Relaxed structures from a DFT study of Mo on Hf's site in HfSiO4 (I41/amd)

They can include metastable forms and reference structures, such as a clean host or a free molecule. Learned potentials proposed many of the starting structures, and made any amorphous part.

A periodic cell (Hf41MoO168Si42, charge -2, atomic moments summing to 1.9 μB), relaxed in r2SCAN:
252
Lattice="-13.1625 0 5.9708 -6.5812 -13.1625 0 3.2906 3.2906 14.927" pbc="T T T"
O -4.488 -8.205 0.387
Si -3.292 -4.936 0.746
O -6.581 -10.326 1.148
O -6.579 -12.758 1.19
Mo -6.583 -8.166 1.259
O -9.867 -12.745 1.82
O -3.286 -6.14 1.84
O -3.291 -3.716 1.824
Si -6.581 -11.516 2.238
Si -6.58 -4.901 2.241
Hf -3.289 -1.646 2.239
O -1.217 -1.651 2.656
O -5.358 -1.628 2.658
O -8.003 -8.467 2.879
O -5.161 -8.467 2.88
O -11.957 -11.539 3.321
O -7.795 -11.518 3.331
O -7.795 -4.923 3.328
O -5.364 -4.923 3.328
Hf -9.875 -11.509 3.73
Si -6.582 -8.211 3.695
Hf -9.872 -4.949 3.73
Hf -3.289 -4.949 3.733
Si -6.579 -1.64 3.729
O -9.873 -2.867 4.143
O -3.286 -2.867 4.147
O -3.288 -0.43 4.145
O -10.009 -9.48 4.192
O -9.921 -7.008 4.157
O -3.241 -7.008 4.159
O -13.156 -9.444 4.806
O -13.156 -7.006 4.805
O -6.581 -7.002 4.806
O -6.577 -2.858 4.809
O -6.585 -0.43 4.816
O 0.001 -0.427 4.814
O -6.58 -9.422 4.854
Hf -13.163 -11.517 5.219
Hf -6.581 -11.484 5.218
Si -9.903 -8.235 5.22
Hf -13.165 -4.931 5.223
Hf -6.578 -4.944 5.221
Si -9.87 -1.65 5.221
Si -3.288 -1.647 5.221
O -11.099 -11.55 5.647
O -17.656 -11.526 5.631
O -15.229 -11.526 5.635
O -8.658 -11.512 5.638
O -11.092 -4.928 5.641
O -8.656 -4.938 5.639
O -4.501 -4.939 5.64
O -2.067 -4.93 5.644
O -15.215 -8.232 6.268
O -11.098 -8.208 6.329
O -8.672 -8.231 6.292
O -4.488 -8.231 6.294
O -11.083 -1.653 6.305
O -8.653 -1.652 6.3
O -4.505 -1.647 6.301
O -2.072 -1.646 6.301
Si -16.446 -11.526 6.715
Si -9.875 -11.521 6.713
Hf -13.169 -8.225 6.715
Hf -6.579 -8.232 6.684
Si -9.873 -4.936 6.715
Si -3.287 -4.936 6.721
Hf -13.162 -1.625 6.709
Hf -6.58 -1.649 6.713
O -13.158 -10.304 7.13
O -6.581 -10.3 7.14
O -6.584 -6.154 7.121
O -13.159 -6.148 7.13
O -13.161 -3.714 7.128
O -6.583 -3.72 7.126
O -6.585 0.423 7.133
O 0.004 0.429 7.129
O -16.408 -10.327 7.807
O -9.876 -10.304 7.793
O -3.289 -6.152 7.798
O -9.871 -6.149 7.798
O -9.869 -3.721 7.797
O -3.29 -3.715 7.793
O -9.871 0.415 7.791
O -3.285 0.427 7.792
Si -13.159 -11.521 8.208
Hf -16.436 -8.24 8.188
Hf -9.869 -8.226 8.201
Hf -3.29 -8.224 8.207
Si -13.159 -4.929 8.206
Si -6.582 -4.94 8.202
Hf -9.873 -1.646 8.21
Hf -3.288 -1.648 8.209
Si 0.003 1.643 8.209
O -14.354 -8.227 8.606
O -11.931 -8.228 8.637
O -7.8 -8.224 8.611
O -5.364 -8.227 8.612
O -11.94 -1.653 8.629
O -7.797 -1.651 8.618
O -5.367 -1.645 8.618
O -1.211 -1.642 8.617
O -18.527 -11.519 9.302
O -14.367 -11.533 9.295
O -11.939 -11.517 9.284
O -14.371 -4.928 9.292
O -11.941 -4.934 9.286
O -7.798 -4.938 9.282
O -5.364 -4.937 9.273
O -1.216 1.64 9.285
O 1.219 1.645 9.287
Hf -16.449 -11.507 9.704
Si -13.155 -8.229 9.702
Si -6.582 -8.228 9.688
Hf -9.863 -4.938 9.702
Hf -3.291 -4.937 9.717
Si -13.161 -1.64 9.702
Si -6.582 -1.647 9.699
Si 0.005 -1.642 9.699
Hf -3.287 1.645 9.699
O -9.864 -9.444 10.113
O -9.866 -7.008 10.115
O -3.29 -7.023 10.113
O -9.866 -2.864 10.118
O -3.289 -2.846 10.105
O -9.864 -0.431 10.114
O -3.29 -0.423 10.094
O -16.317 -9.479 10.165
O -13.16 -9.444 10.784
O -6.597 -9.448 10.764
O -13.161 -7.01 10.78
O -6.583 -7.012 10.77
O -13.159 -2.86 10.781
O -6.585 -2.864 10.774
O -6.588 -0.428 10.773
O 0.016 -0.421 10.77
Si -16.422 -8.235 11.194
Si -9.865 -8.227 11.191
Si -3.29 -8.243 11.194
Hf -13.161 -4.934 11.193
Hf -6.558 -4.939 11.196
Si -9.865 -1.644 11.194
Si -3.289 -1.63 11.19
Hf -6.58 1.64 11.193
Hf 0.003 1.648 11.193
O -15.225 -11.551 11.62
O -17.664 -11.519 11.61
O -11.086 -4.936 11.602
O -8.652 -4.938 11.606
O -4.505 -4.926 11.566
O -2.079 -4.926 11.566
O -4.505 1.642 11.603
O -2.074 1.641 11.603
O 2.078 1.656 11.606
O -4.527 -8.291 12.24
O -4.524 -1.591 12.24
O -2.056 -1.588 12.24
O -15.222 -8.208 12.298
O -11.085 -8.227 12.267
O -8.65 -8.223 12.269
O -11.084 -1.644 12.269
O -8.651 -1.647 12.275
Hf -13.16 -8.224 12.691
Hf -6.566 -8.221 12.681
Si -9.869 -4.937 12.684
Si -3.292 -4.933 12.69
Hf -6.567 -1.652 12.686
Hf -13.16 -1.639 12.681
Hf -0.011 -1.65 12.686
Si -9.867 1.638 12.686
Si -3.289 1.634 12.687
O -13.16 -10.3 13.101
O -6.588 -10.302 13.093
O -13.152 -6.148 13.096
O -6.563 -6.147 13.095
O -13.154 -3.717 13.095
O -6.57 -3.723 13.094
O -6.583 0.43 13.097
O 0.011 0.431 13.094
O -3.292 -6.27 13.553
O -3.291 -3.615 13.587
O -16.444 -10.304 13.759
O -9.873 -10.297 13.753
O -9.885 -6.157 13.757
O -9.883 -3.717 13.758
O -9.875 0.425 13.77
O -3.29 0.429 13.772
Hf -9.867 -8.228 14.174
Hf -3.29 -8.151 14.187
Si -13.158 -4.932 14.177
Si -6.55 -4.934 14.196
Hf -3.289 -1.701 14.173
Hf -9.868 -1.648 14.179
Si -6.581 1.644 14.178
Si 0.002 1.646 14.176
O -14.372 -8.227 14.597
O -11.944 -8.224 14.588
O -7.804 -8.234 14.588
O -5.377 -8.235 14.584
O -7.801 -1.65 14.598
O -11.944 -1.644 14.586
O -5.375 -1.63 14.579
O -1.204 -1.628 14.58
O -14.38 -4.933 15.243
O -7.827 -4.943 15.22
O -11.945 -4.934 15.256
O -5.389 -4.916 15.311
O -7.799 1.642 15.256
O -5.367 1.65 15.258
O 1.216 1.641 15.257
O -1.214 1.651 15.255
Si -13.156 -8.227 15.675
Si -6.586 -8.235 15.669
Hf -9.873 -4.939 15.67
Si -6.577 -1.645 15.672
Hf -9.871 1.65 15.672
Hf -3.289 1.642 15.661
O -3.289 -2.77 16.05
O -16.451 -9.448 16.064
O -9.876 -9.441 16.079
O -9.877 -7.013 16.084
O -9.879 -2.858 16.083
O -9.874 -0.428 16.087
O -3.289 -0.371 16.12
O -13.145 -9.448 16.745
O -13.158 -7.009 16.749
O -13.159 -2.859 16.745
O -6.579 -0.423 16.748
O -6.627 -7.035 16.761
O -6.584 -2.85 16.764
Hf -6.601 -4.95 17.143
Si -9.879 -8.23 17.164
Hf -13.186 -4.935 17.17
Si -9.876 -1.644 17.166
Hf -6.578 1.647 17.167
O -11.106 -4.936 17.584
O -8.683 -4.934 17.558
O -8.654 1.652 17.578
O -4.508 1.66 17.584
O -15.217 -8.291 18.213
O -11.096 -8.224 18.242
O -11.092 -1.645 18.245
O -8.659 -1.639 18.244
Hf -13.177 -8.221 18.66
Si -9.883 -4.935 18.654
Si -9.87 1.664 18.664
O -13.188 -6.147 19.072
O -13.18 -3.721 19.067
O -6.575 2.857 19.07
O -9.872 0.432 19.73
O -9.87 2.868 19.751
Si -13.2 -4.932 20.168
O -11.941 -1.649 20.569

A periodic cell (Hf41MoO168Si42, charge -4, atomic moments summing to 1.9 μB), relaxed in r2SCAN:
252
Lattice="-13.1625 0 5.9708 -6.5812 -13.1625 0 3.2906 3.2906 14.927" pbc="T T T"
O -4.431 -8.198 0.377
Si -3.308 -4.943 0.738
O -6.597 -10.362 1.121
O -6.576 -12.801 1.234
O -9.874 -12.739 1.831
O -3.28 -6.136 1.845
O -3.318 -3.718 1.817
Si -6.584 -11.513 2.229
Si -6.58 -4.943 2.244
Hf -3.292 -1.65 2.245
O -1.221 -1.674 2.669
O -5.353 -1.626 2.669
O -5.265 -8.223 2.837
O -7.913 -8.225 2.858
O -11.953 -11.537 3.319
O -7.796 -11.517 3.335
O -7.797 -4.963 3.339
O -5.366 -4.962 3.343
Hf -9.869 -11.514 3.736
Si -6.584 -8.23 3.729
Hf -9.872 -4.952 3.737
Hf -3.294 -4.949 3.737
Si -6.578 -1.648 3.733
O -9.869 -2.867 4.15
O -9.934 -9.469 4.185
O -9.938 -6.996 4.187
O -3.232 -6.995 4.18
O -3.289 -2.869 4.151
O -3.282 -0.434 4.151
O -13.144 -9.448 4.801
O -6.578 -9.448 4.847
O -13.139 -7.009 4.804
O -6.58 -2.868 4.809
O -6.582 -0.434 4.819
O 0.005 -0.433 4.809
O -6.58 -7.018 4.854
Hf -13.163 -11.517 5.221
Hf -6.583 -11.503 5.216
Si -9.892 -8.233 5.233
Hf -6.577 -4.961 5.226
Hf -13.179 -4.934 5.219
Si -3.284 -1.651 5.233
Si -9.866 -1.648 5.223
O -17.648 -11.525 5.623
O -15.223 -11.516 5.648
O -11.094 -11.54 5.645
O -8.657 -11.527 5.646
O -11.097 -4.923 5.649
O -4.5 -4.943 5.646
O -2.063 -4.931 5.646
O -8.659 -4.94 5.65
O -15.194 -8.215 6.255
O -11.097 -8.234 6.331
O -8.668 -8.233 6.308
O -4.497 -8.232 6.308
O -11.078 -1.656 6.307
O -8.65 -1.649 6.301
O -4.509 -1.647 6.297
O -2.06 -1.648 6.298
Si -16.451 -11.516 6.716
Si -9.875 -11.525 6.722
Hf -13.177 -8.225 6.718
Hf -6.584 -8.229 6.699
Si -9.878 -4.942 6.724
Si -3.282 -4.938 6.728
Hf -6.57 -1.653 6.716
Hf -13.161 -1.629 6.715
O -13.153 -10.304 7.13
O -6.6 -10.302 7.138
O -13.16 -6.151 7.135
O -6.58 -6.155 7.144
O -13.16 -3.717 7.13
O -6.578 -3.724 7.128
O -6.587 0.425 7.135
O 0.019 0.433 7.13
O -16.443 -10.312 7.807
O -9.875 -10.311 7.797
O -9.876 -6.158 7.804
O -3.283 -6.162 7.794
O -9.869 -3.724 7.802
O -3.286 -3.717 7.785
O -9.874 0.422 7.791
O -3.291 0.421 7.795
Si -13.163 -11.518 8.211
Hf -16.525 -8.224 8.203
Hf -9.879 -8.249 8.214
Hf -3.293 -8.221 8.218
Si -13.158 -4.931 8.208
Si -6.575 -4.934 8.215
Hf -9.872 -1.649 8.208
Si 0 1.646 8.213
Hf -3.284 -1.653 8.265
O -14.386 -8.231 8.609
O -11.951 -8.229 8.638
O -7.804 -8.222 8.622
O -5.373 -8.238 8.616
O -11.935 -1.671 8.636
O -7.807 -1.661 8.615
O -5.385 -1.642 8.605
O -1.18 -1.606 8.607
O -18.53 -11.51 9.301
O -14.382 -11.507 9.284
O -11.949 -11.52 9.293
O -14.371 -4.924 9.292
O -11.94 -4.938 9.29
O -7.794 -4.929 9.286
O -5.357 -4.936 9.284
O -1.214 1.622 9.293
O 1.227 1.683 9.275
Hf -16.458 -11.505 9.7
Si -13.183 -8.23 9.698
Si -6.586 -8.227 9.699
Hf -9.851 -4.946 9.712
Si -13.159 -1.651 9.704
Si -6.589 -1.637 9.696
Si 0.034 -1.622 9.689
Hf -3.29 1.562 9.728
Hf -3.277 -4.937 9.768
O -3.25 -2.837 10.045
O -9.874 -9.464 10.113
O -9.87 -7.024 10.119
O -3.317 -7.043 10.095
O -9.861 -2.864 10.118
O -3.318 -0.479 10.088
O -9.865 -0.43 10.11
O -16.402 -9.462 10.15
O -6.651 -0.404 10.746
O 0.167 -0.381 10.719
O -13.173 -9.444 10.784
O -6.605 -9.449 10.769
O -13.172 -7.012 10.78
O -6.577 -7.01 10.776
O -13.152 -2.866 10.784
O -6.571 -2.848 10.776
Si -9.869 -8.251 11.192
Si -16.439 -8.228 11.201
Si -3.295 -8.241 11.195
Hf -13.159 -4.936 11.194
Hf -6.506 -4.926 11.21
Si -9.858 -1.644 11.194
Hf -6.579 1.64 11.196
Hf 0.003 1.647 11.2
Si -3.208 -1.733 11.308
O -17.668 -11.522 11.612
O -15.236 -11.525 11.609
O -2.057 -5.083 11.558
O -11.08 -4.943 11.603
O -8.646 -4.944 11.606
O -4.482 -4.897 11.588
O -4.509 1.619 11.618
O -2.077 1.654 11.616
O 2.088 1.677 11.602
O -1.908 -1.084 12.108
O -4.537 -8.311 12.23
O -4.582 -1.382 12.201
O -15.227 -8.229 12.291
O -11.092 -8.238 12.265
O -8.655 -8.232 12.274
O -11.083 -1.642 12.261
O -8.649 -1.64 12.277
O -2.969 -3.029 12.478
Hf -13.162 -8.226 12.689
Hf -6.566 -8.217 12.686
Si -9.86 -4.947 12.686
Hf -13.158 -1.642 12.686
Hf -6.532 -1.623 12.678
Hf -0.048 -1.603 12.665
Si -9.869 1.642 12.688
Si -3.291 1.594 12.71
Si -3.231 -4.683 12.778
O -13.16 -10.293 13.107
O -6.596 -10.288 13.103
O -13.145 -6.152 13.096
O -6.568 -6.143 13.096
O -13.15 -3.721 13.091
O -6.578 -3.708 13.09
O -6.618 0.447 13.101
O 0.083 0.461 13.103
O -3.376 -6.292 13.562
O -16.444 -10.303 13.76
O -9.876 -10.305 13.751
O -9.888 -6.166 13.759
O -9.877 -3.722 13.755
O -9.874 0.426 13.767
O -3.319 0.431 13.84
Hf -9.868 -8.245 14.176
Hf -3.299 -8.14 14.204
Si -13.148 -4.932 14.176
Si -6.577 -4.922 14.183
Hf -3.315 -1.87 14.159
Hf -9.854 -1.654 14.173
Si -6.589 1.653 14.186
Si 0.014 1.664 14.185
O -5.394 -8.253 14.583
O -14.37 -8.223 14.597
O -11.944 -8.23 14.587
O -7.813 -8.22 14.605
O -11.922 -1.677 14.568
O -1.222 -1.679 14.569
O -7.804 -1.638 14.609
O -5.378 -1.648 14.594
Mo -3.279 -4.748 15.101
O -14.371 -4.937 15.237
O -7.839 -4.937 15.215
O -11.938 -4.927 15.255
O -5.431 -4.925 15.314
O -7.806 1.651 15.264
O -5.381 1.655 15.271
O -1.205 1.652 15.261
O 1.219 1.661 15.276
Si -13.153 -8.228 15.675
Si -6.589 -8.23 15.677
Hf -9.864 -4.941 15.684
Si -6.583 -1.646 15.68
Hf -3.291 1.6 15.66
Hf -9.876 1.651 15.677
O -16.438 -9.454 16.068
O -9.878 -9.454 16.079
O -9.883 -7.021 16.09
O -9.871 -2.856 16.086
O -3.283 -2.833 16.073
O -9.872 -0.424 16.088
O -3.286 -0.382 16.182
O -13.149 -9.449 16.747
O -13.135 -7.015 16.75
O -13.195 -2.833 16.742
O -6.598 -7.028 16.77
O -6.601 -2.847 16.775
O -6.574 -0.422 16.755
Si -9.878 -8.243 17.163
Hf -13.208 -4.932 17.168
Hf -6.514 -4.94 17.161
Si -9.876 -1.641 17.168
Hf -6.576 1.646 17.171
O -11.087 -4.934 17.582
O -8.651 -4.941 17.563
O -8.649 1.646 17.588
O -4.514 1.661 17.596
O -15.216 -8.278 18.206
O -11.089 -8.239 18.25
O -8.656 -1.632 18.246
O -11.084 -1.65 18.252
Si -9.86 -4.936 18.648
Hf -13.181 -8.214 18.66
Si -9.869 1.665 18.668
O -13.175 -3.708 19.04
O -13.151 -6.15 19.073
O -6.574 2.859 19.074
O -9.876 0.429 19.73
O -9.866 2.861 19.761
Si -13.159 -4.914 20.14
O -11.945 -1.638 20.58

A periodic cell (Hf41MoO168Si42, charge -3, atomic moments summing to 1 μB), relaxed in r2SCAN:
252
Lattice="-13.1625 0 5.9708 -6.5812 -13.1625 0 3.2906 3.2906 14.927" pbc="T T T"
O -4.478 -8.226 0.397
Si -3.285 -4.926 0.744
O -6.582 -10.376 1.111
O -6.579 -12.783 1.208
Mo -6.583 -8.226 1.375
O -9.868 -12.747 1.812
O -3.252 -6.122 1.838
O -3.291 -3.703 1.817
Si -6.58 -11.52 2.238
Si -6.581 -4.932 2.24
Hf -3.289 -1.644 2.239
O -1.218 -1.658 2.656
O -5.359 -1.628 2.655
O -8.164 -8.22 3
O -5.002 -8.23 3
O -11.96 -11.546 3.315
O -7.801 -11.511 3.323
O -7.802 -4.941 3.325
O -5.36 -4.941 3.326
Si -6.583 -8.226 3.614
Hf -9.879 -11.499 3.725
Hf -9.881 -4.957 3.729
Hf -3.283 -4.954 3.734
Si -6.58 -1.65 3.728
O -9.875 -2.865 4.137
O -3.289 -2.863 4.144
O -3.288 -0.427 4.142
O -10.054 -9.485 4.201
O -10.059 -6.969 4.204
O -3.106 -6.968 4.207
O -13.151 -9.448 4.798
O -6.582 -9.429 4.814
O -13.15 -7.003 4.799
O -6.579 -7.023 4.814
O -6.578 -2.868 4.804
O -6.587 -0.436 4.813
O 0 -0.422 4.806
Hf -13.163 -11.52 5.216
Hf -6.581 -11.469 5.203
Si -9.927 -8.228 5.212
Hf -6.58 -4.982 5.207
Hf -13.164 -4.929 5.219
Si -9.872 -1.652 5.218
Si -3.289 -1.645 5.218
O -11.103 -11.561 5.649
O -17.652 -11.534 5.624
O -15.228 -11.522 5.633
O -8.661 -11.509 5.632
O -8.663 -4.942 5.634
O -4.497 -4.941 5.637
O -11.103 -4.889 5.652
O -2.054 -4.891 5.658
O -15.194 -8.225 6.229
O -11.105 -8.229 6.347
O -8.683 -8.226 6.271
O -4.473 -8.228 6.277
O -11.085 -1.656 6.301
O -8.655 -1.653 6.296
O -4.505 -1.645 6.299
O -2.072 -1.643 6.299
Hf -6.578 -8.225 6.631
Si -16.447 -11.525 6.713
Si -9.875 -11.523 6.709
Hf -13.167 -8.225 6.713
Si -9.875 -4.929 6.714
Si -3.284 -4.929 6.719
Hf -6.582 -1.658 6.705
Hf -13.164 -1.629 6.706
O -13.156 -10.309 7.125
O -6.58 -10.297 7.121
O -6.584 -6.155 7.12
O -13.156 -6.145 7.129
O -13.169 -3.712 7.125
O -6.585 -3.722 7.124
O -6.587 0.417 7.13
O 0.004 0.432 7.125
O -16.414 -10.329 7.808
O -9.873 -10.309 7.792
O -9.876 -6.146 7.793
O -3.282 -6.148 7.793
O -9.859 -3.717 7.8
O -3.299 -3.712 7.797
O -9.869 0.412 7.784
O -3.281 0.425 7.79
Si -13.158 -11.526 8.204
Si -6.578 -11.512 8.198
Hf -16.413 -8.225 8.18
Hf -9.862 -8.227 8.187
Hf -3.289 -8.225 8.196
Si -13.157 -4.926 8.204
Si -6.583 -4.941 8.198
Hf -9.874 -1.644 8.207
Hf -3.29 -1.647 8.21
O -14.325 -8.228 8.593
O -11.912 -8.228 8.649
O -7.799 -8.225 8.595
O -5.357 -8.229 8.599
O -11.938 -1.661 8.629
O -7.798 -1.653 8.615
O -5.366 -1.646 8.616
O -1.213 -1.64 8.615
O -18.521 -11.512 9.295
O -14.363 -11.536 9.293
O -11.937 -11.519 9.28
O -14.362 -4.912 9.296
O -11.937 -4.93 9.281
O -7.797 -4.939 9.281
O -5.365 -4.938 9.27
O -1.214 1.644 9.278
O 1.22 1.651 9.278
Hf -16.445 -11.495 9.7
Si -13.141 -8.228 9.704
Si -6.58 -8.229 9.67
Hf -9.863 -4.938 9.698
Hf -3.292 -4.938 9.716
Si -13.16 -1.639 9.699
Si -6.583 -1.648 9.695
Si 0.003 -1.64 9.695
Hf -3.285 1.645 9.695
O -9.854 -9.448 10.113
O -9.857 -7.008 10.113
O -3.289 -7.022 10.105
O -9.865 -2.862 10.117
O -3.289 -2.847 10.108
O -9.862 -0.428 10.108
O -3.29 -0.422 10.091
O -16.267 -9.484 10.178
O -13.155 -9.445 10.784
O -6.596 -9.448 10.752
O -13.154 -7.009 10.783
O -6.582 -7.015 10.758
O -13.152 -2.853 10.784
O -6.585 -2.865 10.771
O -6.589 -0.429 10.769
O 0.017 -0.418 10.765
Si -16.394 -8.226 11.188
Si -9.86 -8.229 11.186
Si -3.288 -8.242 11.185
Hf -13.161 -4.93 11.191
Hf -6.559 -4.942 11.195
Si -9.864 -1.64 11.19
Si -3.29 -1.629 11.191
Hf -6.578 1.639 11.192
Hf 0.003 1.65 11.188
O -15.218 -11.562 11.623
O -17.66 -11.514 11.603
O -11.085 -4.936 11.595
O -8.653 -4.937 11.607
O -4.508 -4.934 11.561
O -2.082 -4.936 11.561
O -4.502 1.636 11.602
O -2.073 1.633 11.601
O 2.078 1.659 11.6
O -4.527 -8.292 12.228
O -4.527 -1.583 12.234
O -2.053 -1.578 12.234
O -15.21 -8.226 12.318
O -11.08 -8.232 12.262
O -8.647 -8.224 12.268
O -11.084 -1.635 12.266
O -8.651 -1.646 12.272
Hf -13.156 -8.225 12.693
Hf -6.563 -8.222 12.672
Si -9.873 -4.938 12.681
Si -3.294 -4.935 12.687
Hf -6.565 -1.654 12.685
Hf -13.16 -1.632 12.676
Hf -0.015 -1.649 12.688
Si -9.865 1.637 12.682
Si -3.288 1.627 12.688
O -13.154 -10.302 13.1
O -6.591 -10.302 13.086
O -6.559 -6.151 13.085
O -13.151 -6.147 13.097
O -13.145 -3.71 13.097
O -6.56 -3.724 13.089
O -6.579 0.429 13.096
O 0.012 0.435 13.09
O -3.294 -6.269 13.551
O -3.291 -3.602 13.552
O -9.871 -10.301 13.748
O -16.443 -10.309 13.758
O -9.898 -6.16 13.751
O -9.898 -3.714 13.75
O -9.879 0.424 13.767
O -3.29 0.426 13.778
Hf -9.865 -8.232 14.171
Hf -3.29 -8.15 14.185
Si -13.158 -4.928 14.175
Si -6.551 -4.938 14.191
Hf -3.29 -1.721 14.19
Hf -9.87 -1.649 14.175
Si -6.579 1.642 14.177
Si 0 1.648 14.172
O -14.369 -8.228 14.603
O -11.941 -8.226 14.586
O -7.805 -8.23 14.587
O -5.381 -8.244 14.573
O -11.944 -1.64 14.584
O -7.807 -1.641 14.59
O -5.382 -1.632 14.579
O -1.2 -1.625 14.581
O -14.381 -4.929 15.239
O -7.855 -4.938 15.178
O -11.95 -4.933 15.258
O -5.404 -4.937 15.317
O -7.798 1.643 15.252
O -5.365 1.65 15.257
O 1.215 1.646 15.252
O -1.215 1.653 15.25
Si -13.152 -8.228 15.675
Si -6.585 -8.235 15.665
Hf -9.878 -4.939 15.666
Si -6.587 -1.636 15.669
Hf -3.288 1.629 15.664
Hf -9.869 1.651 15.667
O -3.29 -2.786 16.041
O -16.448 -9.45 16.059
O -9.878 -9.446 16.073
O -9.883 -7.017 16.08
O -9.883 -2.854 16.078
O -9.879 -0.424 16.083
O -3.291 -0.379 16.136
O -13.14 -9.449 16.744
O -13.154 -7.009 16.748
O -13.163 -2.856 16.742
O -6.581 -0.412 16.739
O -6.619 -7.038 16.759
O -6.622 -2.833 16.762
Hf -6.624 -4.936 17.132
Si -9.88 -8.235 17.158
Hf -13.191 -4.934 17.172
Si -9.881 -1.64 17.162
Hf -6.576 1.646 17.168
O -8.713 -4.936 17.538
O -11.124 -4.933 17.591
O -8.656 1.654 17.575
O -4.509 1.659 17.583
O -15.214 -8.29 18.202
O -11.095 -8.227 18.239
O -11.099 -1.649 18.237
O -8.67 -1.619 18.244
Hf -13.177 -8.221 18.659
Si -9.894 -4.934 18.652
Si -9.872 1.665 18.66
O -13.197 -6.15 19.067
O -13.199 -3.719 19.065
O -6.576 2.856 19.069
O -9.88 0.434 19.723
O -9.87 2.867 19.748
Si -13.205 -4.934 20.168
O -11.939 -1.64 20.56
